Orthorhombic Hf2GeSiO8 from first principles

This crystal was derived from Sn2GeSiO8 (Cmm2; itself made from SiO2 by substitution) by replacing Sn by Hf.

We optimised the atoms and lattice with plane-wave PBE in VASP, keeping the symmetry. We then ran the hybrid PBE0@PBE (GPAW) and r2SCAN (VASP) on the result. For comparison we relaxed it with the machine-learned potential PET-OMat-S.

Computing times, on virtual CPUs of a shared server
Method | k-points | One run
PBE (VASP) | 6×6×5 | not given
r2SCAN (VASP) | 6×6×5 | not given
PBE0@PBE (GPAW) | 4×4×3 | 8.9 min on 4 CPUs
PET-OMat-S | n/a | under 1 s on 1 CPU
One run is the wall time to compute the 12-atom cell from scratch, at fixed geometry with those k-points, plus any analysis of its bands, orbitals and charges, which differs between methods.

data_Hf2GeSiO8
_symmetry_space_group_name_H-M 'Cmm2'
_symmetry_Int_Tables_number 35
_cell_length_a 6.488
_cell_length_b 6.532
_cell_length_c 6.082
_cell_angle_alpha 90
_cell_angle_beta 90
_cell_angle_gamma 90
loop_
_atom_site_label
_atom_site_fract_x
_atom_site_fract_y
_atom_site_fract_z
O1 0.3177 0 0.0334
O2 0 0.2119 0.2609
O3 0.3057 0 0.4751
O4 0 0.1857 0.7296
Si1 0 0.5 0.257
Ge1 0 0 0.4882
Hf1 0 0 0.0122
Hf2 0 0.5 0.7447

Hf has 6 O at 2.05 to 2.12 Å; Si has 6 O at 1.80 to 1.88 Å; Ge has 6 O at 1.90 to 1.98 Å.

Property | Method and value
Band gap (eV) | PBE gives 2.61, PBE0@PBE gives 5.17, r2SCAN gives 3.19
Formation energy (eV/atom) | PBE gives −2.718
Volume per atom (Å³) | PBE gives 10.74, PET-OMat-S gives 10.73
Bulk modulus (GPa) | PET-OMat-S gives 212
Harmonic-mean electron mass (m_e) | PBE gives 0.531
Harmonic-mean hole mass (m_e) | PBE gives 2.09

In PBE the gap is direct; the valence edge is mainly O p.

At 0 K, PET-OMat-S finds no imaginary vibration in a supercell of 48 atoms.